Relaxed structures: InGaSbAs

Hydrostatic pressure was applied to InGaSbAs. The atoms and the lattice relaxed at each pressure.

InGaSbAs (Cm), at 0.5 GPa, relaxed in r2SCAN (VASP):
{"group": "Cm", "cell": {"a": 14.333, "b": 4.316, "c": 7.479, "beta": 100.06}, "sites": [["As", "2a", 0.1819, 0.5, 0.5686], ["As", "2a", 0.4433, 0, 0.8083], ["Ga", "2a", 0.0071, 0.5, 0.5155], ["Ga", "2a", 0.4927, 0.5, 0.9838], ["In", "2a", 0.2458, 0.5, 0.2649], ["In", "2a", 0.2558, 0, 0.7374], ["Sb", "2a", 0.1786, 0, 0.0526], ["Sb", "2a", 0.4448, 0.5, 0.3188]]}

InGaSbAs (Cm), at 0.5 GPa, relaxed in PBEsol (VASP):
{"group": "Cm", "cell": {"a": 14.278, "b": 4.3, "c": 7.452, "beta": 100.07}, "sites": [["As", "2a", 0.1817, 0.5, 0.5693], ["As", "2a", 0.4435, 0, 0.8083], ["Ga", "2a", 0.0066, 0.5, 0.5147], ["Ga", "2a", 0.4925, 0.5, 0.9832], ["In", "2a", 0.246, 0.5, 0.2657], ["In", "2a", 0.2562, 0, 0.7379], ["Sb", "2a", 0.1787, 0, 0.0528], ["Sb", "2a", 0.4449, 0.5, 0.318]]}

InGaSbAs (Cm), at 1 GPa, relaxed in r2SCAN (VASP):
{"group": "Cm", "cell": {"a": 14.295, "b": 4.303, "c": 7.457, "beta": 100.06}, "sites": [["As", "2a", 0.1818, 0.5, 0.5687], ["As", "2a", 0.4433, 0, 0.8084], ["Ga", "2a", 0.0071, 0.5, 0.5155], ["Ga", "2a", 0.4925, 0.5, 0.9837], ["In", "2a", 0.2459, 0.5, 0.265], ["In", "2a", 0.256, 0, 0.7374], ["Sb", "2a", 0.1785, 0, 0.0524], ["Sb", "2a", 0.4449, 0.5, 0.3188]]}

InGaSbAs (Cm), at 1 GPa, relaxed in PBEsol (VASP):
{"group": "Cm", "cell": {"a": 14.238, "b": 4.287, "c": 7.428, "beta": 100.07}, "sites": [["As", "2a", 0.1816, 0.5, 0.5695], ["As", "2a", 0.4436, 0, 0.8083], ["Ga", "2a", 0.0066, 0.5, 0.5147], ["Ga", "2a", 0.4924, 0.5, 0.9831], ["In", "2a", 0.246, 0.5, 0.2659], ["In", "2a", 0.2563, 0, 0.7379], ["Sb", "2a", 0.1786, 0, 0.0527], ["Sb", "2a", 0.4449, 0.5, 0.3179]]}

InGaSbAs (Cm), at 1.5 GPa, relaxed in r2SCAN (VASP):
{"group": "Cm", "cell": {"a": 14.257, "b": 4.29, "c": 7.436, "beta": 100.06}, "sites": [["As", "2a", 0.1817, 0.5, 0.5688], ["As", "2a", 0.4434, 0, 0.8085], ["Ga", "2a", 0.0071, 0.5, 0.5156], ["Ga", "2a", 0.4924, 0.5, 0.9837], ["In", "2a", 0.2459, 0.5, 0.265], ["In", "2a", 0.2561, 0, 0.7374], ["Sb", "2a", 0.1784, 0, 0.0523], ["Sb", "2a", 0.4449, 0.5, 0.3187]]}

InGaSbAs (Cm), at 1.5 GPa, relaxed in PBEsol (VASP):
{"group": "Cm", "cell": {"a": 14.2, "b": 4.274, "c": 7.406, "beta": 100.08}, "sites": [["As", "2a", 0.1816, 0.5, 0.5697], ["As", "2a", 0.4437, 0, 0.8084], ["Ga", "2a", 0.0065, 0.5, 0.5146], ["Ga", "2a", 0.4923, 0.5, 0.983], ["In", "2a", 0.246, 0.5, 0.266], ["In", "2a", 0.2565, 0, 0.738], ["Sb", "2a", 0.1786, 0, 0.0526], ["Sb", "2a", 0.4449, 0.5, 0.3178]]}

InGaSbAs (Cm), at 2 GPa, relaxed in r2SCAN (VASP):
{"group": "Cm", "cell": {"a": 14.222, "b": 4.278, "c": 7.415, "beta": 100.06}, "sites": [["As", "2a", 0.1817, 0.5, 0.5689], ["As", "2a", 0.4435, 0, 0.8086], ["Ga", "2a", 0.007, 0.5, 0.5155], ["Ga", "2a", 0.4924, 0.5, 0.9837], ["In", "2a", 0.2459, 0.5, 0.2652], ["In", "2a", 0.2562, 0, 0.7374], ["Sb", "2a", 0.1784, 0, 0.0521], ["Sb", "2a", 0.4449, 0.5, 0.3186]]}

InGaSbAs (Cm), at 2 GPa, relaxed in PBEsol (VASP):
{"group": "Cm", "cell": {"a": 14.163, "b": 4.262, "c": 7.384, "beta": 100.08}, "sites": [["As", "2a", 0.1815, 0.5, 0.5699], ["As", "2a", 0.4438, 0, 0.8084], ["Ga", "2a", 0.0065, 0.5, 0.5146], ["Ga", "2a", 0.4922, 0.5, 0.9829], ["In", "2a", 0.246, 0.5, 0.2661], ["In", "2a", 0.2566, 0, 0.738], ["Sb", "2a", 0.1785, 0, 0.0525], ["Sb", "2a", 0.4449, 0.5, 0.3177]]}
